Relaxed structures: InAl2PAs2

One point defect at a time was put into InAl2PAs2: Al vacancy (site 3 of 4); As-on-In antisite (next to 3 As and 1 P). The perfect cell has 48 atoms. Its lattice was held, and the atoms relaxed.

InAl2PAs2 (P3m1), relaxed in PBEsol:
{"group": "P3m1", "cell": {"a": 4.044, "c": 20.027}, "sites": [["Al", "1a", 0, 0, 0.3299], ["Al", "1a", 0, 0, 0.667], ["Al", "1b", "1/3", "2/3", 0.1759], ["Al", "1b", "1/3", "2/3", 0.8303], ["As", "1a", 0, 0, 0.5447], ["As", "1a", 0, 0, 0.8701], ["As", "1b", "1/3", "2/3", 0.0535], ["As", "1b", "1/3", "2/3", 0.707], ["In", "1a", 0, 0, 0.0012], ["In", "1b", "1/3", "2/3", 0.4923], ["P", "1a", 0, 0, 0.2109], ["P", "1b", "1/3", "2/3", 0.3651]]}

A neutral Al vacancy (site 3 of 4) in InAl2PAs2 (P3m1), 48-atom cell, spin-polarized, relaxed in PBEsol:
{"group": "P3m1", "cell": {"a": 8.088, "c": 20.027}, "sites": [["Al", "1a", 0, 0, 0.6657], ["Al", "1c", "2/3", "1/3", 0.1782], ["Al", "1c", "2/3", "1/3", 0.8307], ["Al", "3d", 0.004, 0.502, 0.3312], ["Al", "3d", 0.1645, 0.329, 0.1817], ["Al", "3d", 0.1668, 0.3336, 0.83], ["Al", "3d", 0.5002, 0.0004, 0.666], ["As", "1a", 0, 0, 0.5428], ["As", "1a", 0, 0, 0.8701], ["As", "1c", "2/3", "1/3", 0.0545], ["As", "1c", "2/3", "1/3", 0.7071], ["As", "3d", 0.0004, 0.5002, 0.8707], ["As", "3d", 0.0021, 0.501, 0.5436], ["As", "3d", 0.1658, 0.3315, 0.0567], ["As", "3d", 0.1667, 0.3333, 0.7066], ["In", "1a", 0, 0, 0.0011], ["In", "1c", "2/3", "1/3", 0.4903], ["In", "3d", 0.0019, 0.501, 0.0021], ["In", "3d", 0.1671, 0.3342, 0.4855], ["P", "1a", 0, 0, 0.2164], ["P", "1c", "2/3", "1/3", 0.3642], ["P", "3d", 0.167, 0.334, 0.3614], ["P", "3d", 0.5004, 0.0007, 0.2116]]}

A neutral Al vacancy (site 3 of 4) in InAl2PAs2 (P3m1), 48-atom cell, spin-polarized, relaxed in r2SCAN (doubtful):
{"group": "P3m1", "cell": {"a": 8.101, "c": 20.1}, "sites": [["Al", "1a", 0, 0, 0.6658], ["Al", "1c", "2/3", "1/3", 0.1767], ["Al", "1c", "2/3", "1/3", 0.8305], ["Al", "3d", 0.0007, 0.5003, 0.3291], ["Al", "3d", 0.1634, 0.3267, 0.1797], ["Al", "3d", 0.1666, 0.3331, 0.8298], ["Al", "3d", 0.5002, 0.0003, 0.667], ["As", "1a", 0, 0, 0.5435], ["As", "1a", 0, 0, 0.8698], ["As", "1c", "2/3", "1/3", 0.0535], ["As", "1c", "2/3", "1/3", 0.7076], ["As", "3d", 0.0004, 0.5002, 0.87], ["As", "3d", 0.0007, 0.5004, 0.5454], ["As", "3d", 0.1662, 0.3323, 0.0554], ["As", "3d", 0.1664, 0.3329, 0.7069], ["In", "1a", 0, 0, 0.0008], ["In", "1c", "2/3", "1/3", 0.4911], ["In", "3d", 0.0018, 0.5009, 0.0011], ["In", "3d", 0.1675, 0.3349, 0.4887], ["P", "1a", 0, 0, 0.2151], ["P", "1c", "2/3", "1/3", 0.3647], ["P", "3d", 0.1748, 0.3496, 0.3641], ["P", "3d", 0.5003, 0.0005, 0.2104]]}

A neutral As-on-In antisite (next to 3 As and 1 P) in InAl2PAs2 (P3m1), 48-atom cell, relaxed in PBEsol:
{"group": "P3m1", "cell": {"a": 8.088, "c": 20.027}, "sites": [["Al", "1a", 0, 0, 0.1792], ["Al", "1a", 0, 0, 0.831], ["Al", "1b", "1/3", "2/3", 0.3295], ["Al", "1b", "1/3", "2/3", 0.668], ["Al", "3d", 0.0001, 0.5, 0.1748], ["Al", "3d", 0.3315, 0.1658, 0.3283], ["Al", "3d", 0.3339, 0.1669, 0.6686], ["Al", "3d", 0.5, 0, 0.8311], ["As", "1a", 0, 0, 0.0557], ["As", "1a", 0, 0, 0.4944], ["As", "1a", 0, 0, 0.7076], ["As", "1b", "1/3", "2/3", 0.5455], ["As", "1b", "1/3", "2/3", 0.87], ["As", "3d", 0.0002, 0.5001, 0.0528], ["As", "3d", 0.0005, 0.5003, 0.7078], ["As", "3d", 0.3279, 0.1639, 0.5458], ["As", "3d", 0.3331, 0.1665, 0.8705], ["In", "1b", "1/3", "2/3", 0.0011], ["In", "3d", 0.002, 0.501, 0.4913], ["In", "3d", 0.3311, 0.1655, 0.0018], ["P", "1a", 0, 0, 0.3585], ["P", "1b", "1/3", "2/3", 0.2105], ["P", "3d", 0.3361, 0.1681, 0.2097], ["P", "3d", 0.5003, 0.0007, 0.3645]]}

A neutral As-on-In antisite (next to 3 As and 1 P) in InAl2PAs2 (P3m1), 48-atom cell, relaxed in r2SCAN:
{"group": "P3m1", "cell": {"a": 8.101, "c": 20.1}, "sites": [["Al", "1a", 0, 0, 0.1781], ["Al", "1a", 0, 0, 0.8311], ["Al", "1b", "1/3", "2/3", 0.3292], ["Al", "1b", "1/3", "2/3", 0.668], ["Al", "3d", 0.0001, 0.5, 0.8311], ["Al", "3d", 0.3305, 0.1653, 0.3277], ["Al", "3d", 0.3338, 0.1669, 0.6693], ["Al", "3d", 0.5001, 0.0002, 0.1742], ["As", "1a", 0, 0, 0.055], ["As", "1a", 0, 0, 0.4965], ["As", "1a", 0, 0, 0.7082], ["As", "1b", "1/3", "2/3", 0.546], ["As", "1b", "1/3", "2/3", 0.8698], ["As", "3d", 0.0004, 0.5002, 0.0526], ["As", "3d", 0.0007, 0.5004, 0.7081], ["As", "3d", 0.3281, 0.164, 0.547], ["As", "3d", 0.3332, 0.1666, 0.8703], ["In", "1b", "1/3", "2/3", 0.0009], ["In", "3d", 0.0021, 0.5011, 0.4914], ["In", "3d", 0.3315, 0.1658, 0.0017], ["P", "1a", 0, 0, 0.3571], ["P", "1b", "1/3", "2/3", 0.2104], ["P", "3d", 0.3363, 0.1681, 0.2093], ["P", "3d", 0.5004, 0.0009, 0.3646]]}
